Relaxed structures: CaCoNiSi2

The Co and Ni atoms of CaCoNiSi2 were arranged in different patterns on the sites that they share. All patterns used one cell of 20 atoms with 8 of these sites, and the atoms and the lattice relaxed.

CaCoNiSi2 (I-4m2), relaxed in r2SCAN:
{"group": "I-4m2", "cell": {"a": 3.887, "c": 9.856}, "sites": [["Ca", "2a", 0, 0, 0], ["Co", "2d", 0, 0.5, 0.75], ["Ni", "2c", 0, 0.5, 0.25], ["Si", "4e", 0, 0, 0.37]]}

CaCoNiSi2 (I-4m2), relaxed in PBEsol:
{"group": "I-4m2", "cell": {"a": 3.868, "c": 9.793}, "sites": [["Ca", "2a", 0, 0, 0], ["Co", "2d", 0, 0.5, 0.75], ["Ni", "2c", 0, 0.5, 0.25], ["Si", "4e", 0, 0, 0.3711]]}

CaCoNiSi2 (P42/mmc), relaxed in r2SCAN:
{"group": "P4_2/mmc", "cell": {"a": 3.889, "c": 9.851}, "sites": [["Ca", "2c", 0, 0.5, 0], ["Co", "2e", 0, 0, 0.25], ["Ni", "2f", 0.5, 0.5, 0.25], ["Si", "4i", 0, 0.5, 0.3698]]}

CaCoNiSi2 (P42/mmc), relaxed in PBEsol:
{"group": "P4_2/mmc", "cell": {"a": 3.869, "c": 9.787}, "sites": [["Ca", "2c", 0, 0.5, 0], ["Co", "2e", 0, 0, 0.25], ["Ni", "2f", 0.5, 0.5, 0.25], ["Si", "4i", 0, 0.5, 0.3709]]}

CaCoNiSi2 (I-4), spin-polarized, relaxed in PBEsol:
{"group": "I-4", "cell": {"a": 5.482, "c": 19.52}, "sites": [["Ca", "8g", 0.2483, 0.7502, 0.8748], ["Co", "2b", 0, 0, 0.5], ["Co", "2c", 0, 0.5, 0.25], ["Co", "4e", 0, 0, 0.2498], ["Ni", "2a", 0, 0, 0], ["Ni", "2d", 0, 0.5, 0.75], ["Ni", "4f", 0, 0.5, 0.5001], ["Si", "8g", 0.2467, 0.2524, 0.3098], ["Si", "8g", 0.2472, 0.2477, 0.4394]]}

CaCoNiSi2 (Imma), relaxed in PBEsol:
{"group": "Imma", "cell": {"a": 5.477, "b": 19.581, "c": 5.463}, "sites": [["Ca", "4a", 0, 0, 0], ["Ca", "4e", 0, 0.25, 0.5036], ["Co", "8g", 0.25, 0.1248, 0.25], ["Ni", "8g", 0.25, 0.1252, 0.75], ["Si", "8h", 0, 0.0644, 0.495], ["Si", "8h", 0, 0.1855, 0.0066]]}
